Relaxed structures: Li2Se

Biaxial strain was applied to Li2Se in the (110) plane. Positive strain is tensile. The atoms and the rest of the lattice relaxed, so that the only stress is the imposed one.

Li2Se (Fm-3m), +0.5% biaxial strain in the (110) plane, relaxed in PBE (VASP):
{"group": "Immm", "cell": {"a": 4.237, "b": 4.267, "c": 6.035}, "sites": [["Li", "4j", 0, 0.5, 0.2495], ["Se", "2a", 0, 0, 0]]}

Li2Se (Fm-3m), +1% biaxial strain in the (110) plane, relaxed in PBE (VASP):
{"group": "Immm", "cell": {"a": 4.227, "b": 4.289, "c": 6.065}, "sites": [["Li", "4j", 0, 0.5, 0.2491], ["Se", "2a", 0, 0, 0]]}

Li2Se (Fm-3m), +1.5% biaxial strain in the (110) plane, relaxed in PBE (VASP):
{"group": "Immm", "cell": {"a": 4.218, "b": 4.31, "c": 6.095}, "sites": [["Li", "4j", 0, 0.5, 0.2488], ["Se", "2a", 0, 0, 0]]}

Li2Se (Fm-3m), +1.5% biaxial strain in the (110) plane, other dimensions held, relaxed in PBE (VASP):
{"group": "Immm", "cell": {"a": 4.246, "b": 4.31, "c": 6.095}, "sites": [["Li", "4j", 0, 0.5, 0.2492], ["Se", "2a", 0, 0, 0]]}
